Relaxed structures: Li7Au2

In Li7Au2, every Au atom was replaced by Ni, Ag or Pt. Each began in the structure of Li7Au2, and the atoms and the lattice relaxed within its symmetry.

Li7Au2 (P-31m), relaxed in r2SCAN (our DFT code):
{"group": "P-31m", "cell": {"a": 5.076, "c": 6.815}, "sites": [["Au", "2c", "1/3", "2/3", 0], ["Li", "1a", 0, 0, 0], ["Li", "6k", 0, 0.3498, 0.3109]]}

Li7Au2 (P-31m), relaxed in BEEF-vdW (VASP):
{"group": "P-31m", "cell": {"a": 5.134, "c": 6.772}, "sites": [["Au", "2c", "1/3", "2/3", 0], ["Li", "1a", 0, 0, 0], ["Li", "6k", 0, 0.3466, 0.3182]]}

Li7Au2 (P-31m), relaxed in HSE06 (our DFT code):
{"group": "P-31m", "cell": {"a": 5.085, "c": 6.822}, "sites": [["Au", "2c", "1/3", "2/3", 0], ["Li", "1a", 0, 0, 0], ["Li", "6k", 0, 0.3478, 0.3122]]}

Li7Au2 (P-31m), relaxed in LDA (SIESTA):
{"group": "P-31m", "cell": {"a": 4.935, "c": 6.623}, "sites": [["Au", "2c", "1/3", "2/3", 0], ["Li", "1a", 0, 0, 0], ["Li", "6k", 0, 0.3454, 0.3145]]}

Li7Ni2 (P-31m), relaxed in PBEsol (our DFT code):
{"group": "P-31m", "cell": {"a": 4.657, "c": 6.708}, "sites": [["Li", "1a", 0, 0, 0], ["Li", "6k", 0, 0.3458, 0.3072], ["Ni", "2c", "1/3", "2/3", 0]]}

Li7Ni2 (P-31m), relaxed in BEEF-vdW (VASP):
{"group": "P-31m", "cell": {"a": 4.737, "c": 6.706}, "sites": [["Li", "1a", 0, 0, 0], ["Li", "6k", 0, 0.3451, 0.3091], ["Ni", "2c", "1/3", "2/3", 0]]}

Li7Ni2 (P-31m), relaxed in HSE06 (our DFT code):
{"group": "P-31m", "cell": {"a": 4.769, "c": 6.651}, "sites": [["Li", "1a", 0, 0, 0], ["Li", "6k", 0, 0.3491, 0.3039], ["Ni", "2c", "1/3", "2/3", 0]]}

Li7Ni2 (P-31m), relaxed in LDA (SIESTA):
{"group": "P-31m", "cell": {"a": 4.559, "c": 6.522}, "sites": [["Li", "1a", 0, 0, 0], ["Li", "6k", 0, 0.3441, 0.31], ["Ni", "2c", "1/3", "2/3", 0]]}

Li7Ag2 (P-31m), relaxed in HSE06 (our DFT code):
{"group": "P-31m", "cell": {"a": 5.156, "c": 7.003}, "sites": [["Ag", "2c", "1/3", "2/3", 0], ["Li", "1a", 0, 0, 0], ["Li", "6k", 0, 0.3434, 0.3197]]}

Li7Ag2 (P-31m), relaxed in LDA (SIESTA):
{"group": "P-31m", "cell": {"a": 4.937, "c": 6.773}, "sites": [["Ag", "2c", "1/3", "2/3", 0], ["Li", "1a", 0, 0, 0], ["Li", "6k", 0, 0.3422, 0.3196]]}

Li7Pt2 (P-31m), relaxed in PBEsol (our DFT code):
{"group": "P-31m", "cell": {"a": 4.831, "c": 6.719}, "sites": [["Li", "1a", 0, 0, 0], ["Li", "6k", 0, 0.3492, 0.3068], ["Pt", "2c", "1/3", "2/3", 0]]}

Li7Pt2 (P-31m), relaxed in BEEF-vdW (VASP):
{"group": "P-31m", "cell": {"a": 4.941, "c": 6.684}, "sites": [["Li", "1a", 0, 0, 0], ["Li", "6k", 0, 0.3539, 0.3095], ["Pt", "2c", "1/3", "2/3", 0]]}

Li7Pt2 (P-31m), relaxed in HSE06 (our DFT code):
{"group": "P-31m", "cell": {"a": 4.912, "c": 6.687}, "sites": [["Li", "1a", 0, 0, 0], ["Li", "6k", 0, 0.3519, 0.3039], ["Pt", "2c", "1/3", "2/3", 0]]}

Li7Pt2 (P-31m), relaxed in LDA (SIESTA):
{"group": "P-31m", "cell": {"a": 4.758, "c": 6.589}, "sites": [["Li", "1a", 0, 0, 0], ["Li", "6k", 0, 0.3467, 0.3106], ["Pt", "2c", "1/3", "2/3", 0]]}

Li7Ni2 (P-31m), held on the lattice of Li7Au2, relaxed in r2SCAN (our DFT code):
{"group": "P-31m", "cell": {"a": 5.076, "c": 6.814}, "sites": [["Li", "1a", 0, 0, 0], ["Li", "6k", 0, 0.3556, 0.2958], ["Ni", "2c", "1/3", "2/3", 0]]}

Li7Ni2 (P-31m), held on the lattice of Li7Au2, relaxed in PBEsol (our DFT code):
{"group": "P-31m", "cell": {"a": 5.022, "c": 6.782}, "sites": [["Li", "1a", 0, 0, 0], ["Li", "6k", 0, 0.3546, 0.2976], ["Ni", "2c", "1/3", "2/3", 0]]}

Li7Ni2 (P-31m), held on the lattice of Li7Au2, relaxed in BEEF-vdW (VASP):
{"group": "P-31m", "cell": {"a": 5.135, "c": 6.77}, "sites": [["Li", "1a", 0, 0, 0], ["Li", "6k", 0, 0.3525, 0.3015], ["Ni", "2c", "1/3", "2/3", 0]]}

Li7Ni2 (P-31m), held on the lattice of Li7Au2, relaxed in HSE06 (our DFT code):
{"group": "P-31m", "cell": {"a": 5.085, "c": 6.822}, "sites": [["Li", "1a", 0, 0, 0], ["Li", "6k", 0, 0.3582, 0.2932], ["Ni", "2c", "1/3", "2/3", 0]]}

Li7Ni2 (P-31m), held on the lattice of Li7Au2, relaxed in LDA (SIESTA):
{"group": "P-31m", "cell": {"a": 4.936, "c": 6.622}, "sites": [["Li", "1a", 0, 0, 0], ["Li", "6k", 0, 0.3522, 0.3005], ["Ni", "2c", "1/3", "2/3", 0]]}
